K4RuIrO6 (C2)

K4RuIrO6 was derived from Na4RuIrO6 (C2; itself made from Na2IrO3 by substitution) by replacing Na by K.

How was it computed?
We optimised the atoms and lattice with plane-wave PBE in Quantum ESPRESSO, keeping the symmetry. We then ran r2SCAN (VASP) on the result. For comparison we relaxed it with the machine-learned potential SevenNet-l3i5.

Computing times, on virtual CPUs of a shared server
Method | k-points | One run
PBE (Quantum ESPRESSO) | 7×7×6 | 4.4 min on 16 CPUs
r2SCAN (VASP) | 7×7×6 | not given
SevenNet-l3i5 | n/a | under 1 s on 1 CPU
One run is the wall time to compute the 12-atom cell from scratch, at fixed geometry with those k-points, plus any analysis of its bands, orbitals and charges, which differs between methods.

The density of states is a broadened average over interpolated bands, and can be 20% or more from the value at the Fermi level itself. PBE often misses the gap of magnetic compounds like this one. The spins were started parallel, and another order may lie lower.

What does the calculation predict?
Property | Method and value
Formation energy (eV/atom) | PBE gives −1.095, SevenNet-l3i5 gives −1.092
Spin moment per atom (μB) | PBE gives 0.12, r2SCAN gives 0.25
Volume per atom (Å³) | PBE gives 14.39, SevenNet-l3i5 gives 14.67
Bulk modulus (GPa) | SevenNet-l3i5 gives 94
Density of states within 0.4 eV of E_F (states/eV per atom) | PBE gives 0.46

It has no band gap in PBE, and the states at the Fermi level are mainly O p, Ru d and Ir d.

What is known of its stability?
At 0 K, SevenNet-l3i5 finds no imaginary vibration at the zone centre.

Where are the atoms?
The crystal is monoclinic (C2). Its primitive cell in extended XYZ format, in Å:
12
Lattice="2.8883 -4.9984 -0.0073 2.8883 4.9984 -0.0073 -1.9777 0 5.9866" pbc="T T T"
O 1.125 1.967 1.077
O 1.149 -1.955 1.077
O 2.65 -1.955 4.895
O 2.674 1.967 4.895
O 0.281 -0.015 4.91
O 3.518 -0.015 1.062
K 2.888 4.997 -0.007
K 1.899 0.009 2.986
K 1.899 3.425 2.986
K 1.899 -3.425 2.986
Ru 2.888 -1.67 -0.007
Ir 2.888 1.667 -0.007